Relaxed structures: SrBaH4

Films of SrBaH4 with (101) faces were cut to different thicknesses. Each has the bulk's composition, and bare surfaces. Indices refer to the conventional cell of the ordered crystal (P4/mmm). On the cubic axes of the simpler crystal in which Ba and Sr aren't told apart, (101) is of the type {111}. The in-plane lattice was held at the bulk's, and all atoms relaxed.

The (101) surface of SrBaH4 (P4/mmm), 3.5 Å film, relaxed in PBE (GPAW):
6
Lattice="7.4962 0 0 0 4.2975 0 0 0 14.8628" pbc="T T F"
H 0.133 0 6.537
H 3.668 2.149 6.589
Ba 5.034 0 7.431
Sr 1.285 2.149 7.431
H 2.438 0 8.326
H 6.399 2.149 8.273

The (101) surface of SrBaH4 (P4/mmm), 7.1 Å film, relaxed in PBE (GPAW):
12
Lattice="7.4962 0 0 0 4.2975 0 0 0 18.3891" pbc="T T F"
H 3.631 2.149 6.626
H 0.184 0 6.662
Ba 5.037 0 7.354
Sr 1.3 2.149 7.557
H 6.354 2.149 8.343
H 2.508 0 8.425
H 5.097 0 9.964
H 1.25 2.149 10.046
Sr 6.305 2.149 10.832
Ba 2.567 0 11.036
H 7.42 0 11.727
H 3.973 2.149 11.763

The (101) surface of SrBaH4 (P4/mmm), 10.6 Å film, relaxed in PBE (GPAW):
18
Lattice="7.4962 0 0 0 4.2975 0 0 0 21.9154" pbc="T T F"
H 0.158 0 6.613
H 3.65 2.149 6.64
Ba 5.05 0 7.377
Sr 1.283 2.149 7.511
H 2.492 0 8.312
H 6.353 2.149 8.381
H 1.225 2.149 10.04
H 5.142 0 10.053
Ba 2.571 0 10.958
Sr 6.319 2.149 10.958
H 0 0 11.862
H 3.917 2.149 11.875
H 6.285 2.149 13.535
H 2.65 0 13.604
Sr 3.859 2.149 14.405
Ba 0.092 0 14.539
H 4.983 0 15.302
H 1.492 2.149 15.276

The (101) surface of SrBaH4 (P4/mmm), 14.1 Å film, relaxed in PBE (GPAW):
24
Lattice="7.4962 0 0 0 4.2975 0 0 0 25.4417" pbc="T T F"
H 0.167 0 6.618
H 3.647 2.149 6.626
Ba 5.049 0 7.358
Sr 1.289 2.149 7.518
H 2.503 0 8.324
H 6.351 2.149 8.365
H 5.123 0 10.025
H 1.235 2.149 10.042
Sr 6.305 2.149 10.924
Ba 2.583 0 10.966
H 7.485 0 11.763
H 3.912 2.149 11.894
H 6.263 2.149 13.548
H 2.69 0 13.678
Ba 0.096 0 14.475
Sr 3.87 2.149 14.517
H 5.052 0 15.417
H 1.444 2.149 15.399
H 0.177 0 17.118
H 3.825 2.149 17.076
Sr 1.39 2.149 17.923
Ba 5.126 0 18.084
H 2.512 0 18.824
H 6.528 2.149 18.816
